Relaxed structures: ScInAlN3

In ScInAlN3, every Al atom was replaced by B, Ga or Y. Each began in the structure of ScInAlN3, and the atoms and the lattice relaxed within its symmetry.

ScInGaN3 (C2/m), unstable to distortion according to a learned potential, relaxed in LDA (Quantum ESPRESSO):
{"group": "C2/m", "cell": {"a": 13.5, "b": 3.165, "c": 6.252, "beta": 102.91}, "sites": [["Ga", "2a", 0, 0, 0], ["Ga", "2c", 0, 0, 0.5], ["In", "4i", 0.1643, 0.5, 0.328], ["N", "4i", 0.0008, 0.5, 0.7561], ["N", "4i", 0.1575, 0, 0.582], ["N", "4i", 0.1644, 0, 0.0718], ["Sc", "4i", 0.1623, 0.5, 0.8316]]}

ScInGaN3 (C2/m), held on the lattice of ScInAlN3, relaxed in LDA (Quantum ESPRESSO):
{"group": "C2/m", "cell": {"a": 13.372, "b": 3.137, "c": 6.195, "beta": 102.86}, "sites": [["Ga", "2a", 0, 0, 0], ["Ga", "2c", 0, 0, 0.5], ["In", "4i", 0.1648, 0.5, 0.3279], ["N", "4i", 0.0007, 0.5, 0.7551], ["N", "4i", 0.1579, 0, 0.5821], ["N", "4i", 0.1641, 0, 0.0713], ["Sc", "4i", 0.1626, 0.5, 0.8311]]}
